Relaxed structures: CdGeAs2

In CdGeAs2, one Ge atom in 8 (site 2 of 2) was replaced by Al, In or Sb. All runs used one cell of 32 atoms, in which the atoms and the lattice relaxed.

Al substituting for Ge (site 2 of 2) in CdGeAs2 (Amm2), 1 in 8, relaxed in PBE:
32
Lattice="0 8.3282 0.0101 -8.4722 -4.1713 -6.0596 -8.4722 -4.1569 6.0495" pbc="T T T"
Ge -8.488 -4.179 -5.964
As -8.548 -2.105 -4.553
As -8.547 2.12 -4.544
Al -10.59 2.185 -3.175
Ge -10.59 -2.208 -3.13
Cd -6.356 -2.219 -2.973
Cd -6.381 2.198 -2.99
As -10.59 -4.187 -1.717
As -10.59 -0.009 -1.631
As -14.786 -4.189 -1.323
As -14.82 0.004 -1.316
As -6.36 0.004 -1.316
As -6.395 4.14 -1.312
Cd -4.179 4.199 -0.054
Cd -12.567 -4.138 -0.047
Cd -8.614 -4.138 -0.047
Ge -12.656 -0.016 0.065
Ge -8.525 -0.016 0.065
Ge -4.22 -0.008 0.096
As -12.638 -2.038 1.528
As -8.543 -2.038 1.528
As -4.161 -2.037 1.506
As -12.631 2.04 1.497
As -8.55 2.04 1.497
As -4.16 2.066 1.507
Ge -10.59 -1.95 2.911
Ge -10.59 1.946 2.897
Cd -6.328 -1.959 3.059
Cd -6.352 1.952 3.086
As -10.59 -4.163 4.436
As -10.59 0.003 4.397
Cd -8.53 0.042 5.996

In substituting for Ge (site 2 of 2) in CdGeAs2 (Amm2), 1 in 8, relaxed in PBE:
32
Lattice="0 8.4139 -0.011 -8.5047 -4.1991 -6.0544 -8.5047 -4.2148 6.0654" pbc="T T T"
Ge -8.491 -4.188 -5.997
As -8.451 2.154 -4.677
As -8.578 -2.127 -4.545
In -10.631 2.213 -3.202
Ge -10.631 -2.217 -3.104
Cd -6.376 -2.214 -2.962
Cd -6.403 2.227 -2.977
As -10.631 -4.119 -1.609
As -10.631 -0.074 -1.568
As -6.448 4.207 -1.351
As -14.814 -4.207 -1.34
As -14.848 0.026 -1.338
As -6.414 0.026 -1.338
Cd -4.216 4.175 -0.103
Cd -12.65 -4.181 0.022
Cd -8.611 -4.181 0.022
Ge -12.707 -0.039 0.087
Ge -8.554 -0.039 0.087
Ge -4.266 0.011 0.057
As -4.306 -2.061 1.389
As -12.674 2.039 1.5
As -8.588 2.039 1.5
As -4.179 2.072 1.51
As -12.691 -2.053 1.569
As -8.571 -2.053 1.569
Ge -10.631 -1.97 2.93
Ge -10.631 1.958 2.903
Cd -6.354 -1.987 3.089
Cd -6.381 1.986 3.093
As -10.631 -4.207 4.443
As -10.631 0 4.403
Cd -8.541 -0.04 5.962

Sb substituting for Ge (site 2 of 2) in CdGeAs2 (Amm2), 1 in 8, relaxed in PBE:
32
Lattice="0 8.4629 -0.062 -8.5379 -4.1872 -6.0299 -8.5379 -4.2757 6.0919" pbc="T T T"
As -8.497 2.247 -4.705
As -8.595 -2.111 -4.531
Ge -10.672 -2.208 -3.171
Sb -10.672 2.308 -3.19
Cd -6.388 -2.218 -2.932
Cd -6.404 2.27 -2.937
As -10.672 -4.053 -1.566
As -10.672 -0.114 -1.55
As -14.92 -4.183 -1.283
As -14.916 0.025 -1.33
As -6.429 0.025 -1.33
As -6.425 4.28 -1.345
Cd -4.191 4.182 -0.116
Cd -12.745 -4.282 0.035
Ge -4.253 0.058 0.003
Ge -0.016 0.058 0.003
Cd -8.599 4.181 -0.027
Ge -12.794 -0.075 0.103
Ge -8.551 -0.075 0.103
As -4.31 -2.029 1.387
As -12.726 2.013 1.495
As -8.619 2.013 1.495
As -4.212 2.077 1.498
As -12.744 -2.113 1.568
As -8.601 -2.113 1.568
Ge -10.672 -1.986 2.92
Ge -10.672 1.938 2.882
Cd -6.419 1.97 3.098
Cd -6.402 -2.006 3.155
As -10.672 -4.243 4.432
As -10.672 -0.014 4.384
Cd -8.616 -0.094 5.975
